Relaxed structures: Be3CdS3Se

Films of Be3CdS3Se with (11-20) faces were cut to different thicknesses. Each has the bulk's composition, and bare surfaces. Indices refer to the conventional cell of the ordered crystal (R3m). The in-plane lattice was held at the bulk's, and all atoms relaxed.

The (11-20) surface of Be3CdS3Se (R3m), 3.6 Å film, relaxed in PBEsol:
16
Lattice="12.4173 -0.0009 0 -1.0374 6.1305 0 0 0 14.7944" pbc="T T F"
Se 1.047 1.255 5.9
S 9.425 3.05 6.557
S 6.273 4.424 6.637
S 3.079 5.783 6.614
Be 2.922 1.248 7.006
Cd 11.855 2.899 7.043
Be 8.22 4.55 7.208
Be 5.025 5.909 7.191
Be 8.739 1.484 7.587
Be 5.543 2.844 7.604
Be 2.403 4.313 7.789
Cd 11.337 5.964 7.751
S 6.792 1.359 8.157
S 3.598 2.717 8.18
S 8.906 6.115 8.237
Se 0.529 4.321 8.895

The (11-20) surface of Be3CdS3Se (R3m), 3.6 Å film, relaxed in r2SCAN:
16
Lattice="12.504 -0.0032 0 -1.0457 6.18 0 0 0 14.7944" pbc="T T F"
Se 1.058 1.229 5.902
S 9.484 3.103 6.579
S 3.102 5.818 6.642
S 6.312 4.472 6.662
Be 2.949 1.244 6.989
Cd 11.941 2.899 7.012
Be 8.27 4.613 7.206
Be 5.058 5.964 7.191
Be 8.793 1.523 7.588
Be 5.581 2.874 7.603
Be 2.426 4.334 7.806
Cd 11.418 5.989 7.783
S 6.835 1.382 8.133
S 10.006 0.013 8.215
S 3.625 2.728 8.152
Se 0.535 4.319 8.892

The (11-20) surface of Be3CdS3Se (R3m), 5.4 Å film, relaxed in PBEsol:
24
Lattice="12.4173 -0.0009 0 -1.0374 6.1305 0 0 0 16.5889" pbc="T T F"
Se 1.042 1.099 5.929
S 9.239 2.768 6.498
Cd 11.694 2.87 6.487
S 3.115 5.805 6.529
S 6.207 4.303 6.555
Be 2.996 1.326 6.871
Be 8.192 4.444 6.975
Be 5.083 5.949 6.972
Cd 0.099 0.288 8.294
S 6.764 1.281 8.294
Be 8.865 1.691 8.294
S 3.583 2.748 8.294
Be 5.704 3.171 8.294
Se 0.465 4.277 8.294
Be 2.649 4.722 8.294
S 8.895 5.913 8.294
Be 8.192 4.444 9.614
Be 5.083 5.949 9.617
Be 2.996 1.326 9.718
S 6.207 4.303 10.034
S 9.239 2.768 10.09
Cd 11.694 2.87 10.102
S 3.115 5.805 10.06
Se 1.042 1.099 10.66

The (11-20) surface of Be3CdS3Se (R3m), 5.4 Å film, relaxed in r2SCAN:
24
Lattice="12.504 -0.0032 0 -1.0457 6.18 0 0 0 16.5889" pbc="T T F"
Se 1.053 1.119 5.923
Cd 11.784 2.911 6.445
S 9.308 2.8 6.5
S 3.143 5.852 6.531
S 6.249 4.342 6.554
Be 3.026 1.332 6.846
Be 8.242 4.478 6.952
Be 5.119 5.996 6.951
Cd 0.093 0.277 8.294
S 6.806 1.278 8.294
Be 8.919 1.699 8.294
S 3.602 2.751 8.294
Be 5.736 3.187 8.294
Se 0.462 4.304 8.294
Be 2.656 4.749 8.294
S 8.943 5.945 8.294
Be 8.242 4.478 9.637
Be 5.119 5.996 9.638
Be 3.026 1.332 9.743
S 6.249 4.342 10.034
S 9.308 2.8 10.089
Cd 11.784 2.911 10.143
S 3.143 5.852 10.058
Se 1.053 1.119 10.666

The (11-20) surface of Be3CdS3Se (R3m), 7.2 Å film, relaxed in PBEsol:
32
Lattice="12.4173 -0.0009 0 -1.0374 6.1305 0 0 0 18.3833" pbc="T T F"
Se 1.114 1.163 5.731
S 9.234 2.749 6.545
Cd 11.702 2.802 6.477
S 6.189 4.286 6.604
S 3.112 5.807 6.601
Be 2.97 1.318 6.911
Be 8.154 4.397 7.076
Be 5.069 5.914 7.099
Cd -0.019 0.156 7.88
Be 8.867 1.637 8.271
S 3.582 2.728 8.305
Be 5.687 3.125 8.263
Se 0.424 4.234 8.275
Be 2.606 4.667 8.269
S 8.864 5.871 8.308
S 6.756 1.249 8.362
S 6.238 4.314 10.021
Be 6.205 0.06 10.12
Se 0.943 1.169 10.108
Be 3.125 1.602 10.115
S 9.383 2.806 10.076
Be 8.349 4.702 10.112
S 3.064 5.793 10.079
Cd -0.538 3.222 10.503
Be 8.673 1.332 11.307
Be 5.587 2.848 11.285
Be 2.452 4.384 11.473
S 6.708 1.221 11.779
S 3.631 2.741 11.782
S 8.716 5.814 11.838
Cd 11.183 5.867 11.906
Se 0.595 4.229 12.652

The (11-20) surface of Be3CdS3Se (R3m), 7.2 Å film, relaxed in r2SCAN:
32
Lattice="12.504 -0.0032 0 -1.0457 6.18 0 0 0 18.3833" pbc="T T F"
Se 1.128 1.174 5.722
Cd 11.792 2.84 6.425
S 9.304 2.786 6.54
S 6.234 4.328 6.599
S 3.141 5.853 6.596
Be 3.007 1.326 6.879
Be 8.208 4.438 7.048
Be 5.106 5.964 7.071
Cd -0.022 0.158 7.882
Be 5.719 3.142 8.247
S 6.797 1.249 8.349
Be 8.918 1.642 8.25
S 3.604 2.736 8.292
Se 0.422 4.267 8.255
Be 2.616 4.693 8.254
S 8.914 5.912 8.295
S 6.274 4.339 10.035
Be 6.242 0.052 10.137
Se 0.945 1.177 10.129
Be 3.139 1.603 10.13
S 9.437 2.822 10.088
Be 8.395 4.732 10.133
S 3.081 5.826 10.091
Cd -0.545 3.248 10.501
Be 8.731 1.348 11.336
Be 5.629 2.874 11.312
Be 2.484 4.416 11.504
S 6.757 1.238 11.784
S 3.664 2.763 11.787
S 8.781 5.876 11.844
Cd 11.27 5.93 11.958
Se 0.605 4.264 12.661

The (11-20) surface of Be3CdS3Se (R3m), 9.0 Å film, relaxed in PBEsol:
40
Lattice="12.4173 -0.0009 0 -1.0374 6.1305 0 0 0 20.1777" pbc="T T F"
Se 1.139 1.124 5.701
Cd 11.668 2.726 6.34
S 9.213 2.711 6.568
S 3.132 5.819 6.604
S 6.184 4.266 6.655
Be 2.977 1.321 6.921
Be 8.149 4.369 7.106
Be 5.074 5.908 7.123
Cd -0.022 0.149 7.874
Se 0.457 4.233 8.027
Be 8.838 1.613 8.318
S 3.583 2.731 8.339
Be 5.685 3.122 8.337
Be 2.625 4.677 8.283
S 8.857 5.851 8.34
S 6.747 1.24 8.395
Be 6.209 0.049 10.089
Se 0.924 1.149 10.089
Be 3.103 1.586 10.089
S 9.294 2.745 10.089
Cd 11.747 3.211 10.089
S 6.21 4.275 10.089
Be 8.339 4.676 10.089
S 3.071 5.778 10.089
S 6.747 1.24 11.782
S 3.583 2.731 11.838
Be 5.685 3.122 11.84
S 8.857 5.851 11.838
Be 8.838 1.613 11.859
Be 2.625 4.677 11.895
Se 0.457 4.233 12.15
Cd -0.022 0.149 12.304
Be 8.149 4.369 13.072
Be 5.074 5.908 13.055
Be 2.977 1.321 13.257
S 6.184 4.266 13.523
S 9.213 2.711 13.609
S 3.132 5.819 13.574
Cd 11.668 2.726 13.838
Se 1.139 1.124 14.477

The (11-20) surface of Be3CdS3Se (R3m), 9.0 Å film, relaxed in r2SCAN:
40
Lattice="12.504 -0.0032 0 -1.0457 6.18 0 0 0 20.1777" pbc="T T F"
Se 1.155 1.145 5.679
Cd 11.764 2.774 6.285
S 9.288 2.746 6.559
S 6.229 4.306 6.643
S 3.164 5.866 6.591
Be 3.018 1.33 6.88
Be 8.203 4.406 7.069
Be 5.115 5.958 7.088
Cd -0.024 0.15 7.856
Se 0.455 4.27 8.015
Be 8.892 1.621 8.302
S 3.604 2.74 8.322
Be 5.718 3.14 8.321
Be 2.636 4.707 8.264
S 8.907 5.886 8.323
S 6.79 1.238 8.379
Be 6.247 0.044 10.089
Se 0.921 1.158 10.089
Be 3.115 1.59 10.089
S 9.351 2.759 10.089
Cd 11.825 3.234 10.089
S 6.246 4.3 10.089
Be 8.385 4.704 10.089
S 3.089 5.815 10.089
S 6.79 1.238 11.798
Be 8.892 1.621 11.875
S 3.604 2.74 11.855
Be 5.718 3.14 11.857
Be 2.636 4.707 11.914
S 8.907 5.886 11.855
Se 0.455 4.27 12.163
Cd -0.024 0.15 12.322
Be 8.203 4.406 13.108
Be 5.115 5.958 13.09
Be 3.018 1.33 13.298
S 6.229 4.306 13.535
S 9.288 2.746 13.618
S 3.164 5.866 13.587
Cd 11.764 2.774 13.893
Se 1.155 1.145 14.498
